Ba3SrAg4As2Sb2 (Cm)

Ba3SrAg4As2Sb2 was derived from Ba2Ag2AsSb (P-6m2) by replacing 25% of the Ba by Sr in an ordered pattern.

r2SCAN: meta-GGA DFT (VASP), gave the structure
PBEsol: plane-wave DFT (VASP), relaxed for itself
MACE-MPA-0: machine-learned potential, relaxed for itself

Computing times, on virtual CPUs of a shared Intel Xeon server
Method | k-points | One run
r2SCAN (VASP) | 7×7×7 | 8.9 min on 16 CPUs
PBEsol (VASP) | 7×7×7 | 4.3 min on 16 CPUs
MACE-MPA-0 | n/a | under 1 s on 1 CPU
One run is the wall time to compute the 12-atom cell from scratch, at fixed geometry with those k-points, plus any analysis of its bands, orbitals and charges, which differs between methods.

The density of states is a broadened average over interpolated bands, and can be 20% or more from the value at the Fermi level itself.

The crystal is monoclinic (Cm). Its primitive cell in extended XYZ format, in Å:
12
Lattice="-4.7313 0 0 0 8.1976 -0.0009 2.3657 -4.0978 -9.007" pbc="T T T"
As 0 -2.754 -8.957
As -2.366 1.391 -8.987
Ag -2.366 -1.39 -8.941
Ag 0 2.753 -8.929
Ag 0 5.461 -4.579
Ag -2.366 1.374 -4.571
Sb -2.366 -1.38 -4.532
Sb 0 2.749 -4.562
Sr -2.366 4.098 -6.827
Ba 0 0.002 -6.845
Ba -2.366 4.107 -2.167
Ba 0 -0.006 -2.165

At 0 K, MACE-MPA-0 finds no imaginary vibration in a supercell of 48 atoms. Its r2SCAN energy of mixing from Ba2Ag2AsSb and Sr2Ag2AsSb in the P-6m2 structure is +4 meV/atom.

Property | r2SCAN | PBEsol | MACE-MPA-0
Formation energy (eV/atom) | −0.916 | −0.782 | −0.774
Volume per atom (Å³) | 29.11 | 27.91 | 29.38
Bulk modulus (GPa) | n/a | n/a | 39
Density of states within 0.4 eV of E_F (states/eV per atom) | 0.06 | 0.16 | n/a

It has no band gap in r2SCAN.